Relaxed structures: In3Ga3Al2As8

One point defect at a time was put into In3Ga3Al2As8: In-on-Ga antisite (site 1 of 3); As vacancy (site 4 of 8); Al-on-In antisite (site 1 of 3). The perfect cell has 64 atoms. Its lattice was held, and the atoms relaxed.

In3Ga3Al2As8 (R3m), relaxed in r2SCAN:
{"group": "R3m", "cell": {"a": 4.124, "c": 81.127}, "sites": [["Al", "3a", 0, 0, 0.3768], ["Al", "3a", 0, 0, 0.75], ["As", "3a", 0, 0, 0.0928], ["As", "3a", 0, 0, 0.2173], ["As", "3a", 0, 0, 0.3467], ["As", "3a", 0, 0, 0.4661], ["As", "3a", 0, 0, 0.5954], ["As", "3a", 0, 0, 0.7196], ["As", "3a", 0, 0, 0.8443], ["As", "3a", 0, 0, 0.9685], ["Ga", "3a", 0, 0, 0.1232], ["Ga", "3a", 0, 0, 0.6256], ["Ga", "3a", 0, 0, 0.8744], ["In", "3a", 0, 0, 0.001], ["In", "3a", 0, 0, 0.2498], ["In", "3a", 0, 0, 0.4987]]}

In3Ga3Al2As8 (R3m), relaxed in PBEsol:
{"group": "R3m", "cell": {"a": 4.116, "c": 80.907}, "sites": [["Al", "3a", 0, 0, 0.3768], ["Al", "3a", 0, 0, 0.75], ["As", "3a", 0, 0, 0.0928], ["As", "3a", 0, 0, 0.2173], ["As", "3a", 0, 0, 0.3466], ["As", "3a", 0, 0, 0.4661], ["As", "3a", 0, 0, 0.5955], ["As", "3a", 0, 0, 0.7196], ["As", "3a", 0, 0, 0.8443], ["As", "3a", 0, 0, 0.9684], ["Ga", "3a", 0, 0, 0.1232], ["Ga", "3a", 0, 0, 0.6257], ["Ga", "3a", 0, 0, 0.8745], ["In", "3a", 0, 0, 0.0009], ["In", "3a", 0, 0, 0.2498], ["In", "3a", 0, 0, 0.4986]]}

In3Ga3Al2As8 (R3m), relaxed in r2SCAN+D3(BJ)-ATM:
{"group": "R3m", "cell": {"a": 4.108, "c": 80.833}, "sites": [["Al", "3a", 0, 0, 0.25], ["Al", "3a", 0, 0, 0.6232], ["As", "3a", 0, 0, 0.0315], ["As", "3a", 0, 0, 0.1557], ["As", "3a", 0, 0, 0.2804], ["As", "3a", 0, 0, 0.4045], ["As", "3a", 0, 0, 0.5339], ["As", "3a", 0, 0, 0.6533], ["As", "3a", 0, 0, 0.7827], ["As", "3a", 0, 0, 0.9072], ["Ga", "3a", 0, 0, 0.1256], ["Ga", "3a", 0, 0, 0.3744], ["Ga", "3a", 0, 0, 0.8768], ["In", "3a", 0, 0, 0.5014], ["In", "3a", 0, 0, 0.7502], ["In", "3a", 0, 0, 0.999]]}

A neutral In-on-Ga antisite (site 1 of 3) in In3Ga3Al2As8 (R3m), 64-atom cell, relaxed in r2SCAN:
64
Lattice="4.1237 7.1425 0 4.1237 -7.1425 0 0 -4.7616 -27.0422" pbc="T T T"
As 4.208 -4.713 -24.537
As 6.186 -1.288 -24.537
As 2.062 -1.19 -24.49
As 4.039 2.43 -24.537
Ga 4.121 -9.525 -23.717
In 2.062 -5.952 -23.694
Ga 6.186 -5.948 -23.717
Ga 4.127 -2.382 -23.717
As 4.125 -9.523 -21.269
As 6.186 -5.953 -21.269
As 4.122 -2.38 -21.269
As 2.062 -5.953 -21.098
In 6.186 -3.571 -20.271
In 4.152 -7.159 -20.224
In 2.062 -3.54 -20.224
In 4.096 -0.016 -20.224
As 4.136 -7.149 -17.59
As 2.062 -3.556 -17.59
As 6.186 -3.571 -17.628
As 4.111 -0.007 -17.59
Ga 4.126 -4.76 -16.843
Ga 2.062 -1.19 -16.797
Ga 6.186 -1.193 -16.843
Ga 4.121 2.383 -16.843
As 4.126 -4.761 -14.399
As 2.062 -1.191 -14.364
As 6.186 -1.194 -14.399
As 4.121 2.382 -14.399
In 4.129 -2.384 -13.397
In 2.062 1.196 -13.398
In 6.186 1.19 -13.413
In 4.118 4.758 -13.397
As 4.125 -2.382 -10.764
As 2.062 1.192 -10.764
As 6.186 1.191 -10.774
As 4.122 4.761 -10.764
Ga 4.123 -7.142 -9.992
Ga 2.062 -3.572 -9.992
Ga 6.186 -3.571 -9.989
Ga 4.125 0.001 -9.992
As 4.123 -7.142 -7.532
As 2.062 -3.572 -7.532
As 6.186 -3.571 -7.534
As 4.124 0 -7.532
Al 4.126 -4.76 -6.771
Al 2.062 -1.191 -6.766
Al 6.186 -1.193 -6.771
Al 4.121 2.382 -6.771
As 4.128 -4.759 -4.313
As 2.062 -1.19 -4.304
As 6.186 -1.195 -4.313
As 4.119 2.383 -4.313
Al 6.186 1.19 -3.572
Al 4.124 -2.381 -3.536
Al 2.062 1.191 -3.536
Al 4.123 4.761 -3.536
As 4.126 -2.382 -1.094
As 2.062 1.192 -1.094
As 6.186 1.191 -1.148
As 4.121 4.761 -1.094
In 4.108 -7.133 -0.12
In 2.062 -3.588 -0.12
In 6.186 -3.572 -0.086
In 4.14 0.009 -0.12

A neutral In-on-Ga antisite (site 1 of 3) in In3Ga3Al2As8 (R3m), 64-atom cell, relaxed in PBEsol:
64
Lattice="4.1164 7.1297 -0.0001 4.1164 -7.1297 0.0001 0 -4.7529 -26.9688" pbc="T T T"
As 4.2 -4.705 -24.468
As 6.175 -1.285 -24.468
As 4.033 2.425 -24.468
As 2.058 -1.188 -24.42
Ga 4.115 -9.507 -23.655
Ga 6.175 -5.939 -23.655
Ga 4.118 -2.377 -23.655
In 2.058 -5.941 -23.632
As 4.117 -9.506 -21.209
As 6.175 -5.942 -21.209
As 4.116 -2.376 -21.209
As 2.058 -5.942 -21.041
In 4.145 -7.146 -20.165
In 6.175 -3.565 -20.209
In 2.058 -3.532 -20.165
In 4.088 -0.017 -20.165
As 6.175 -3.565 -17.578
As 4.129 -7.137 -17.542
As 2.058 -3.55 -17.542
As 4.104 -0.007 -17.542
Ga 4.119 -4.751 -16.803
Ga 2.058 -1.188 -16.755
Ga 6.175 -1.191 -16.803
Ga 4.114 2.378 -16.803
As 4.118 -4.752 -14.361
As 6.175 -1.191 -14.361
As 4.114 2.378 -14.361
As 2.058 -1.188 -14.325
In 4.122 -2.38 -13.359
In 2.058 1.195 -13.36
In 6.175 1.188 -13.373
In 4.11 4.75 -13.36
As 4.118 -2.377 -10.737
As 2.058 1.19 -10.738
As 6.175 1.189 -10.746
As 4.115 4.753 -10.737
Ga 4.116 -7.129 -9.973
Ga 2.058 -3.565 -9.973
Ga 6.175 -3.565 -9.971
Ga 4.117 0.001 -9.973
As 4.116 -7.13 -7.514
As 2.058 -3.565 -7.514
As 6.175 -3.565 -7.518
As 4.116 0 -7.514
Al 4.119 -4.752 -6.756
Al 2.058 -1.188 -6.75
Al 6.175 -1.191 -6.756
Al 4.114 2.378 -6.756
As 4.121 -4.75 -4.298
As 2.058 -1.188 -4.288
As 6.175 -1.194 -4.298
As 4.112 2.379 -4.298
Al 6.175 1.188 -3.566
Al 4.117 -2.377 -3.527
Al 2.058 1.189 -3.527
Al 4.116 4.753 -3.527
As 4.119 -2.378 -1.084
As 2.058 1.191 -1.084
As 6.175 1.189 -1.14
As 4.114 4.752 -1.084
In 4.101 -7.121 -0.116
In 2.058 -3.582 -0.116
In 6.175 -3.565 -0.079
In 4.132 0.009 -0.116

A neutral In-on-Ga antisite (site 1 of 3) in In3Ga3Al2As8 (R3m), 64-atom cell, relaxed in r2SCAN+D3(BJ)-ATM:
{"group": "R3m", "cell": {"a": 8.215, "c": 80.833}, "sites": [["Al", "3a", 0, 0, 0.2501], ["Al", "3a", 0, 0, 0.8774], ["Al", "9b", 0.0004, 0.5002, 0.2502], ["Al", "9b", 0.1667, 0.3335, 0.2103], ["As", "3a", 0, 0, 0.0934], ["As", "3a", 0, 0, 0.2197], ["As", "3a", 0, 0, 0.3437], ["As", "3a", 0, 0, 0.4685], ["As", "3a", 0, 0, 0.5929], ["As", "3a", 0, 0, 0.7173], ["As", "3a", 0, 0, 0.8475], ["As", "3a", 0, 0, 0.9661], ["As", "9b", 0, 0.5, 0.5928], ["As", "9b", 0.0001, 0.5001, 0.0955], ["As", "9b", 0.0003, 0.5002, 0.3442], ["As", "9b", 0.0007, 0.5004, 0.2199], ["As", "9b", 0.0137, 0.5069, 0.4691], ["As", "9b", 0.1668, 0.3336, 0.2993], ["As", "9b", 0.1669, 0.3338, 0.1802], ["As", "9b", 0.1677, 0.3354, 0.0502], ["Ga", "3a", 0, 0, 0.3737], ["Ga", "3a", 0, 0, 0.6231], ["Ga", "9b", 0.0001, 0.5001, 0.6232], ["Ga", "9b", 0.0004, 0.5002, 0.3743], ["Ga", "9b", 0.1669, 0.3338, 0.459], ["In", "3a", 0, 0, 0.1254], ["In", "3a", 0, 0, 0.501], ["In", "3a", 0, 0, 0.7498], ["In", "3a", 0, 0, 0.9986], ["In", "9b", 0.0024, 0.5012, 0.5015], ["In", "9b", 0.1671, 0.3343, 0.3318], ["In", "9b", 0.169, 0.3381, 0.0826]]}

A neutral As vacancy (site 4 of 8) in In3Ga3Al2As8 (R3m), 64-atom cell, spin-polarized, relaxed in r2SCAN:
63
Lattice="4.1237 7.1425 0 4.1237 -7.1425 0 0 -4.7616 -27.0422" pbc="T T T"
As 4.124 -4.76 -24.476
As 2.063 -1.188 -24.466
As 6.184 -1.188 -24.466
As 4.124 2.383 -24.466
Ga 4.124 -9.521 -23.695
Ga 2.065 -5.948 -23.698
Ga 6.182 -5.948 -23.698
Ga 4.124 -2.383 -23.697
As 4.124 -9.519 -21.227
As 2.062 -5.95 -21.24
As 6.185 -5.95 -21.24
As 4.124 -2.382 -21.239
In 4.124 -7.134 -20.237
In 2.064 -3.572 -20.238
In 6.184 -3.572 -20.238
In 4.124 0.001 -20.245
As 4.124 -7.175 -17.564
As 2.025 -3.549 -17.565
As 6.223 -3.549 -17.565
As 4.124 0 -17.613
Ga 4.124 -4.753 -17.15
Ga 2.094 -1.168 -16.752
Ga 6.153 -1.168 -16.752
Ga 4.124 2.339 -16.749
As 2.125 -1.165 -14.329
As 6.122 -1.165 -14.329
As 4.124 2.3 -14.324
In 2.358 -5.807 -13.469
In 5.889 -5.807 -13.469
In 4.124 -2.743 -13.496
In 4.124 4.756 -13.476
As 4.124 -2.405 -10.826
As 2.038 1.208 -10.81
As 6.21 1.208 -10.81
As 4.124 4.763 -10.806
Ga 4.124 -0.002 -10.097
Ga 4.124 -7.145 -10
Ga 2.063 -3.563 -10.003
Ga 6.184 -3.563 -10.003
As 4.124 0 -7.589
As 4.124 -7.143 -7.533
As 2.061 -3.569 -7.536
As 6.186 -3.569 -7.536
Al 4.124 -4.76 -6.774
Al 2.07 -1.185 -6.781
Al 6.178 -1.185 -6.781
Al 4.124 2.373 -6.783
As 4.124 -4.76 -4.301
As 2.065 -1.187 -4.306
As 6.182 -1.187 -4.306
As 4.124 2.378 -4.307
Al 4.124 -2.38 -3.53
Al 2.062 1.192 -3.531
Al 6.186 1.192 -3.531
Al 4.124 4.763 -3.54
As 4.124 -2.381 -1.078
As 2.061 1.193 -1.079
As 6.187 1.193 -1.079
As 4.124 4.763 -1.084
In 4.124 -7.142 -0.075
In 2.061 -3.569 -0.075
In 6.187 -3.569 -0.075
In 4.124 0.001 -0.081

A neutral As vacancy (site 4 of 8) in In3Ga3Al2As8 (R3m), 64-atom cell, spin-polarized, relaxed in PBEsol:
63
Lattice="4.1164 7.1297 -0.0001 4.1164 -7.1297 0.0001 0 -4.7529 -26.9688" pbc="T T T"
As 4.116 -4.752 -24.406
As 2.058 -1.187 -24.392
As 6.174 -1.187 -24.392
As 4.116 2.379 -24.392
Ga 4.116 -9.504 -23.618
Ga 2.062 -5.937 -23.631
Ga 6.171 -5.937 -23.631
Ga 4.116 -2.38 -23.63
As 2.059 -5.939 -21.175
As 6.174 -5.939 -21.175
As 4.116 -2.378 -21.174
As 4.116 -9.501 -21.148
In 4.116 -7.115 -20.165
In 2.065 -3.568 -20.168
In 6.167 -3.568 -20.168
In 4.116 0.001 -20.185
As 4.116 0.001 -17.564
As 4.116 -7.156 -17.502
As 2.023 -3.541 -17.505
As 6.21 -3.541 -17.505
Ga 4.116 -4.741 -17.027
Ga 2.088 -1.164 -16.706
Ga 6.144 -1.164 -16.706
Ga 4.116 2.338 -16.706
As 2.133 -1.16 -14.283
As 6.1 -1.16 -14.283
As 4.116 2.295 -14.281
In 4.116 -2.769 -13.482
In 4.116 4.754 -13.457
In 2.361 -5.788 -13.448
In 5.872 -5.788 -13.448
As 4.116 -2.409 -10.819
As 2.03 1.208 -10.796
As 6.203 1.208 -10.796
As 4.116 4.755 -10.793
Ga 4.116 -0.004 -10.105
Ga 4.116 -7.135 -9.987
Ga 2.057 -3.555 -9.99
Ga 6.175 -3.555 -9.99
As 4.116 -0.001 -7.595
As 4.116 -7.13 -7.523
As 2.057 -3.563 -7.525
As 6.176 -3.563 -7.525
Al 4.116 -4.752 -6.764
Al 2.068 -1.182 -6.773
Al 6.165 -1.182 -6.773
Al 4.116 2.366 -6.777
As 4.116 -4.752 -4.291
As 2.063 -1.185 -4.297
As 6.17 -1.185 -4.297
As 4.116 2.372 -4.3
Al 4.116 -2.376 -3.521
Al 2.058 1.19 -3.522
Al 6.175 1.19 -3.522
Al 4.116 4.754 -3.534
As 4.116 -2.378 -1.069
As 2.057 1.19 -1.07
As 6.176 1.19 -1.07
As 4.116 4.755 -1.075
In 4.116 -7.129 -0.067
In 2.057 -3.564 -0.066
In 6.176 -3.564 -0.066
In 4.116 0 -0.075

A neutral As vacancy (site 4 of 8) in In3Ga3Al2As8 (R3m), 64-atom cell, spin-polarized, relaxed in r2SCAN+D3(BJ)-ATM:
63
Lattice="4.1075 7.1144 0 4.1075 -7.1144 0 0 -4.743 -26.9445" pbc="T T T"
As 4.108 -4.742 -24.385
As 2.055 -1.184 -24.374
As 6.161 -1.184 -24.374
As 4.108 2.373 -24.374
Ga 4.108 -9.484 -23.603
Ga 2.057 -5.925 -23.61
Ga 6.158 -5.925 -23.61
Ga 4.108 -2.375 -23.609
As 2.055 -5.927 -21.161
As 6.16 -5.927 -21.161
As 4.108 -2.373 -21.16
As 4.108 -9.483 -21.143
In 4.108 -7.106 -20.153
In 2.058 -3.559 -20.154
In 6.157 -3.559 -20.154
In 4.108 0.001 -20.167
As 4.108 -7.148 -17.491
As 2.02 -3.538 -17.491
As 6.195 -3.538 -17.491
As 4.108 -0.001 -17.546
Ga 4.108 -4.739 -17.041
Ga 2.085 -1.166 -16.689
Ga 6.13 -1.166 -16.689
Ga 4.108 2.331 -16.686
As 2.119 -1.155 -14.274
As 6.096 -1.155 -14.274
As 4.108 2.289 -14.27
In 4.108 -2.736 -13.45
In 2.364 -5.768 -13.435
In 5.851 -5.768 -13.435
In 4.108 4.737 -13.429
As 4.108 -2.399 -10.792
As 2.027 1.203 -10.783
As 6.188 1.203 -10.783
As 4.108 4.744 -10.769
Ga 4.108 -0.001 -10.076
Ga 4.108 -7.117 -9.969
Ga 2.054 -3.552 -9.971
Ga 6.161 -3.552 -9.971
As 4.108 0.001 -7.574
As 4.108 -7.115 -7.511
As 2.053 -3.556 -7.513
As 6.162 -3.556 -7.513
Al 4.108 -4.742 -6.753
Al 2.062 -1.18 -6.763
Al 6.153 -1.18 -6.763
Al 4.108 2.363 -6.765
As 4.108 -4.742 -4.288
As 2.058 -1.182 -4.295
As 6.157 -1.182 -4.295
As 4.108 2.368 -4.296
Al 4.108 -2.371 -3.521
Al 2.054 1.187 -3.521
Al 6.161 1.187 -3.521
Al 4.108 4.744 -3.532
As 4.108 -2.372 -1.077
As 2.053 1.188 -1.077
As 6.162 1.188 -1.077
As 4.108 4.745 -1.084
In 4.108 -7.113 -0.072
In 2.052 -3.555 -0.071
In 6.163 -3.555 -0.071
In 4.108 0.001 -0.078

A neutral Al-on-In antisite (site 1 of 3) in In3Ga3Al2As8 (R3m), 64-atom cell, relaxed in r2SCAN:
{"group": "R3m", "cell": {"a": 8.247, "c": 81.127}, "sites": [["Al", "3a", 0, 0, 0.1233], ["Al", "3a", 0, 0, 0.4987], ["Al", "3a", 0, 0, 0.7507], ["Al", "9b", 0.0024, 0.5012, 0.1239], ["Al", "9b", 0.1668, 0.3336, 0.0836], ["As", "3a", 0, 0, 0.034], ["As", "3a", 0, 0, 0.1534], ["As", "3a", 0, 0, 0.2822], ["As", "3a", 0, 0, 0.4073], ["As", "3a", 0, 0, 0.5296], ["As", "3a", 0, 0, 0.6557], ["As", "3a", 0, 0, 0.7813], ["As", "3a", 0, 0, 0.9045], ["As", "9b", 0.0002, 0.5001, 0.2826], ["As", "9b", 0.0003, 0.5001, 0.5314], ["As", "9b", 0.0006, 0.5003, 0.4075], ["As", "9b", 0.0151, 0.5076, 0.1541], ["As", "9b", 0.1667, 0.3334, 0.3673], ["As", "9b", 0.1668, 0.3336, 0.989], ["As", "9b", 0.1669, 0.3337, 0.1139], ["As", "9b", 0.1677, 0.3354, 0.2374], ["Ga", "3a", 0, 0, 0.377], ["Ga", "3a", 0, 0, 0.6255], ["Ga", "3a", 0, 0, 0.8743], ["Ga", "9b", 0.0004, 0.5002, 0.377], ["Ga", "9b", 0.167, 0.334, 0.9587], ["Ga", "9b", 0.1681, 0.3362, 0.2071], ["In", "3a", 0, 0, 0.0013], ["In", "3a", 0, 0, 0.2494], ["In", "9b", 0.0001, 0.5, 0.0014], ["In", "9b", 0.0005, 0.5003, 0.25], ["In", "9b", 0.0008, 0.5004, 0.499]]}

A neutral Al-on-In antisite (site 1 of 3) in In3Ga3Al2As8 (R3m), 64-atom cell, relaxed in PBEsol:
{"group": "R3m", "cell": {"a": 8.233, "c": 80.907}, "sites": [["Al", "3a", 0, 0, 0.2493], ["Al", "3a", 0, 0, 0.5012], ["Al", "3a", 0, 0, 0.8767], ["Al", "9b", 0.0003, 0.5001, 0.2498], ["Al", "9b", 0.1678, 0.3356, 0.2095], ["As", "3a", 0, 0, 0.0955], ["As", "3a", 0, 0, 0.2186], ["As", "3a", 0, 0, 0.3443], ["As", "3a", 0, 0, 0.4703], ["As", "3a", 0, 0, 0.5927], ["As", "3a", 0, 0, 0.7178], ["As", "3a", 0, 0, 0.8466], ["As", "3a", 0, 0, 0.966], ["As", "9b", 0.0001, 0.5, 0.9661], ["As", "9b", 0.0002, 0.5001, 0.3444], ["As", "9b", 0.0004, 0.5002, 0.2194], ["As", "9b", 0.0021, 0.5011, 0.096], ["As", "9b", 0.1668, 0.3335, 0.0508], ["As", "9b", 0.1668, 0.3335, 0.8019], ["As", "9b", 0.167, 0.334, 0.9259], ["As", "9b", 0.1741, 0.3481, 0.1791], ["Ga", "3a", 0, 0, 0.1258], ["Ga", "3a", 0, 0, 0.3745], ["Ga", "3a", 0, 0, 0.6231], ["Ga", "9b", 0.0007, 0.5004, 0.3747], ["Ga", "9b", 0.0028, 0.5014, 0.1263], ["Ga", "9b", 0.1669, 0.3337, 0.9564], ["In", "3a", 0, 0, 0.7505], ["In", "3a", 0, 0, 0.9986], ["In", "9b", 0.1667, 0.3334, 0.3319], ["In", "9b", 0.1669, 0.3338, 0.0833], ["In", "9b", 0.1671, 0.3342, 0.8343]]}

A neutral Al-on-In antisite (site 1 of 3) in In3Ga3Al2As8 (R3m), 64-atom cell, relaxed in r2SCAN+D3(BJ)-ATM:
{"group": "R3m", "cell": {"a": 8.215, "c": 80.833}, "sites": [["Al", "3a", 0, 0, 0.2493], ["Al", "3a", 0, 0, 0.5013], ["Al", "3a", 0, 0, 0.8767], ["Al", "9b", 0.0003, 0.5002, 0.2498], ["Al", "9b", 0.1679, 0.3357, 0.2095], ["As", "3a", 0, 0, 0.0955], ["As", "3a", 0, 0, 0.2187], ["As", "3a", 0, 0, 0.3443], ["As", "3a", 0, 0, 0.4704], ["As", "3a", 0, 0, 0.5927], ["As", "3a", 0, 0, 0.7178], ["As", "3a", 0, 0, 0.8467], ["As", "3a", 0, 0, 0.966], ["As", "9b", 0.0001, 0.5, 0.966], ["As", "9b", 0.0002, 0.5001, 0.3444], ["As", "9b", 0.0004, 0.5002, 0.2194], ["As", "9b", 0.0021, 0.5011, 0.096], ["As", "9b", 0.1668, 0.3336, 0.0507], ["As", "9b", 0.1668, 0.3336, 0.8019], ["As", "9b", 0.167, 0.334, 0.9258], ["As", "9b", 0.1743, 0.3486, 0.1792], ["Ga", "3a", 0, 0, 0.1257], ["Ga", "3a", 0, 0, 0.3745], ["Ga", "3a", 0, 0, 0.6231], ["Ga", "9b", 0.0007, 0.5003, 0.3746], ["Ga", "9b", 0.0029, 0.5015, 0.1262], ["Ga", "9b", 0.1669, 0.3337, 0.9563], ["In", "3a", 0, 0, 0.7506], ["In", "3a", 0, 0, 0.9986], ["In", "9b", 0.1667, 0.3334, 0.3319], ["In", "9b", 0.1669, 0.3338, 0.0833], ["In", "9b", 0.1671, 0.3342, 0.8344]]}
